Ti3NbZn8 (P3m1)

The starting structure is a calculated one from the Alexandria database (agm006016060).

How was it computed?
Structure relaxed by r2SCAN in the program VASP. Also run on that structure: optPBE-vdW (VASP). Relaxed separately: PBEsol (VASP) and the machine-learned potential PET-OMat-S.

Computing times, on virtual CPUs of a shared Intel Xeon server
Method | k-points | One run
r2SCAN (VASP) | 8×8×4 | not given
r2SCAN (GPAW) | 8×8×4 | 13 min on 8 CPUs
PBEsol (VASP) | 8×8×4 | not given
optPBE-vdW (VASP) | 8×8×4 | not given
PET-OMat-S | n/a | under 1 s on 1 CPU
PBEsol+DMFT (w2dynamics) | 8×8×4 | not given
One run is the wall time to compute the 12-atom cell from scratch, at fixed geometry with those k-points, plus any analysis of its bands, orbitals and charges, which differs between methods. DMFT's k-points and times are for primitive cells, which can have fewer atoms, and one run covers its bands and all the iterations of its loop.

r2SCAN tends to overstate a metal's moments. optPBE-vdW is a nonlocal van der Waals functional whose exchange was fitted to molecular dimers. The density of states is a broadened average over interpolated bands, and can be 20% or more from the value at the Fermi level itself. The spins were started parallel, and another order may lie lower.

Where are the atoms?
The crystal is trigonal (P3m1). Its primitive cell in extended XYZ format, in Å:
12
Lattice="5.0395 0 0 -2.5198 4.3644 0 0 0 8.0833" pbc="T T T"
Ti 0 0 8.083
Ti 0 0 2.972
Ti 0 2.91 4.073
Zn 2.52 1.455 3.496
Zn 2.52 1.455 7.551
Zn 1.219 2.206 1.483
Zn 0 4.317 1.483
Zn -1.219 2.206 1.483
Zn 3.817 0.706 5.539
Zn 2.52 2.953 5.539
Zn 1.222 0.706 5.539
Nb 0 2.91 7.008

What is known of its stability?
At 0 K, PET-OMat-S finds no imaginary vibration in a supercell of 48 atoms.

What does the calculation predict?
Property | r2SCAN | PBEsol | PET-OMat-S | optPBE-vdW
Formation energy (eV/atom) | −0.249 | −0.192 | −0.176 | n/a
Spin moment per atom (μB) | 0.37 | 0.26 | n/a | 0.27
Volume per atom (Å³) | 14.82 | 14.48 | 15.20 | n/a
Bulk modulus (GPa) | n/a | n/a | 106 | n/a
Density of states within 0.4 eV of E_F (states/eV per atom) | 0.53 | 0.79 | n/a | 0.80

It has no band gap in r2SCAN, and the states at the Fermi level are mainly Ti d and Nb d. Dynamical mean-field theory (PBEsol+DMFT in w2dynamics; U = 3 eV and J = 0.48 eV on Nb d; U = 3.7 eV and J = 0.57 eV on Ti d) describes the paramagnet at 600 K. Such results depend on U and J. The paramagnet is a metal whose quasiparticles are damped, so its mass enhancement is rough. It has a mass enhancement of 1.5 and unscreened d moments of up to 0.8 μB.